Crystal record: Cu2GaAl3 (Pmmm)

The starting structure is that of Al2Cu (P4/mmm), with 1/4 of the Al replaced by Ga in one ordered arrangement.

Method
Structure relaxed by PBE in the program VASP. Relaxed separately: the machine-learned potential PET-OMat-S.

Computing times, on virtual CPUs of a shared server
Method | k-points | One run
PBE (VASP) | 13×9×5 | not given
r2SCAN (GPAW) | 13×9×5 | 4.8 min on 2 CPUs
PET-OMat-S | n/a | under 1 s on 1 CPU
One run is the wall time to compute the 6-atom cell from scratch, at fixed geometry with those k-points, plus any analysis of its bands, orbitals and charges, which differs between methods.

A machine-learned potential finds that this structure, once disturbed, distorts and gains at least 48 meV per atom. The density of states is a broadened average over interpolated bands, and can be 20% or more from the value at the Fermi level itself.

Structure
The crystal is orthorhombic, Pmmm (No. 47), with a = 2.911 Å, b = 4.120 Å, c = 8.258 Å. Its sites are Al 1f (1/2, 1/2, 0), 2s (1/2, 0, 0.250); Cu 1a (0, 0, 0), 1c (0, 0, 1/2); Ga 1h (1/2, 1/2, 1/2).

Properties
Formation energy (eV/atom): PBE gives −0.011, PET-OMat-S gives −0.018
Volume per atom (Å³): PBE gives 16.51, PET-OMat-S gives 16.41
Bulk modulus (GPa): PET-OMat-S gives 82
Density of states at E_F (states/eV per atom): PBE gives 0.33

It has no band gap in PBE.

Stability
At 0 K, PET-OMat-S finds it unstable, with imaginary vibration at the zone centre (down to 53i cm⁻¹).